Tetragonal Pd5CaSe from first principles

This crystal was derived from Pd5CdSe (P4/mmm) by replacing Cd by Ca.

We optimised the atoms and lattice with plane-wave PBEsol, keeping the symmetry. For comparison we relaxed it with the machine-learned potential MACE-MPA-0.

Computing times, on virtual CPUs of a shared Intel Xeon (Granite Rapids) server
Method | k-points | One run
PBEsol | 9×9×6 | 23 s on 1 CPU
r2SCAN+rVV10 | 9×9×6 | 2 min on 1 CPU
MACE-MPA-0 | n/a | under 1 s on 1 CPU
One run is the wall time to compute the 7-atom cell from scratch, at fixed geometry with those k-points, plus any analysis of its bands, orbitals and charges, which differs between methods.

The density of states is a broadened average over interpolated bands, and can be 20% or more from the value at the Fermi level itself.

Tetragonal, P4/mmm (No. 123), with a = 4.049 Å, c = 7.084 Å
Se 1b (0, 0, 1/2)
Pd 4i (0, 1/2, 0.291), 1a (0, 0, 0)
Ca 1c (1/2, 1/2, 0)

Property | Method and value
Formation energy (eV/atom) | PBEsol gives −0.422, MACE-MPA-0 gives −0.426
Volume per atom (Å³) | PBEsol gives 16.59, MACE-MPA-0 gives 17.72
Bulk modulus (GPa) | PBEsol gives 130, MACE-MPA-0 gives 95
Density of states at E_F (states/eV per atom) | PBEsol gives 0.37
Shear modulus (GPa) | PBEsol gives 44, MACE-MPA-0 gives 32
Debye temperature from elasticity (K) | PBEsol gives 286, MACE-MPA-0 gives 247
Highest phonon at Γ (cm⁻¹) | PBEsol gives 237, MACE-MPA-0 gives 200

It has no band gap in PBEsol, and the states at the Fermi level are mainly Pd d.

At 0 K, PBEsol finds no imaginary vibration at the zone centre.